Cs3LaSc2S6 (Cm)

This crystal was modelled from CsScS2 (R3m) by replacing 33.3% of the Sc by La in an ordered pattern.

We optimised the atoms and lattice with plane-wave r2SCAN, keeping the symmetry. For comparison we relaxed it with the hybrid HSE06 and PBEsol.

Computing times, on virtual CPUs of a shared AMD EPYC server
Method | k-points | One run
r2SCAN | 4×4×3 | 87 s on 1 CPU
PBEsol | 4×4×3 | 58 s on 1 CPU
r2SCAN+rVV10 | 4×4×3 | 44 s on 1 CPU
HISS | 3×3×2 | 1.8 min on 1 CPU
HSE06 | 3×3×2 | 97 s on 1 CPU
One run is the wall time to compute the 12-atom cell from scratch, at fixed geometry with those k-points, plus any analysis of its bands, orbitals and charges, which differs between methods. Semilocal runs correct the energies, forces and stresses of HISS and HSE06 for a coarse k-mesh, and a single run's time leaves them out.

The formation energy's elemental references include the S8 molecule. The HSE06 k-mesh is coarse, which can put its gap about 0.05 eV off.

The crystal is monoclinic (Cm). Its primitive cell in extended XYZ format, in Å:
12
Lattice="-0.001 6.9642 0.002 -6.0327 3.483 0.004 -2.015 1.1634 8.0696" pbc="T T T"
S -4.02 9.13 2.56
S -6.177 5.888 2.561
S -1.875 5.88 2.558
S -1.838 3.382 5.416
S -4.021 7.173 5.421
S -6.213 10.342 5.423
La -4.026 4.646 4.036
Sc -6.036 8.128 3.98
Sc -2.015 8.126 3.978
Cs -8.024 4.66 8.07
Cs -2.034 3.495 0.013
Cs -6.037 8.101 8.07

Sc has 6 S at 2.65 to 2.66 Å.

At 0 K, r2SCAN finds no imaginary vibration at the zone centre. Its r2SCAN energy of mixing from CsScS2 and CsLaS2 in the R3m structure is +21 meV/atom.

Property | r2SCAN | HSE06 | PBEsol
Band gap (eV) | 2.46 | 3.06 | 1.98
Formation energy (eV/atom) | −2.030 | −1.921 | −1.790
Volume per atom (Å³) | 28.25 | 28.14 | 27.07
Mean static permittivity | 14.2 | n/a | 15.4
Bulk modulus (GPa) | n/a | 44 | 45
Mean electronic permittivity | 4.98 | n/a | 5.72

In r2SCAN the gap is indirect; the valence edge is mainly S p.